Cs2SiSe3 (C2/m)

The starting structure is that of Cs2SnSe3 (C2/m), with Sn replaced by Si.

The geometry is from PBEsol (GPAW, 400 eV cutoff) under symmetry constraints. Values from the machine-learned potential PET-OMat-S follow a separate relaxation.

Computing times, on virtual CPUs of a shared server
Method | k-points | One run
PBEsol (GPAW) | 4×4×3 | 2.2 min on 4 CPUs
r2SCAN (VASP) | 4×4×3 | not given
HSEsol (VASP) | 2×2×2 | not given
PET-OMat-S | n/a | under 1 s on 1 CPU
One run is the wall time to compute the 12-atom cell from scratch, at fixed geometry with those k-points, plus any analysis of its bands, orbitals and charges, which differs between methods.

{"space_group": "C2/m (No. 12)", "abc_angstrom": [14.117, 7.31, 10.249], "angles": [90, 124.89, 90], "sites": [["Si", "4i", 0.3862, 0, 0.3226], ["Se", "4i", 0.3908, 0, 0.1091], ["Se", "4i", 0.2111, 0, 0.2759], ["Se", "4h", 0, 0.262, 0.5], ["Cs", "4i", 0.3023, 0, 0.6821], ["Cs", "4i", 0.0828, 0, 0.8623]]}

Cs has 7 Se at 3.53 to 4.03 Å; Si has 4 Se at 2.23 to 2.36 Å.

At 0 K, PBEsol finds no imaginary vibration at the zone centre, though PET-OMat-S finds almost no stiffness against one strain.

Property | Method and value
Formation energy (eV/atom) | PBEsol gives −1.006, PET-OMat-S gives −1.022
Bulk modulus (GPa) | PBEsol gives 14
Shear modulus (GPa) | PBEsol gives 6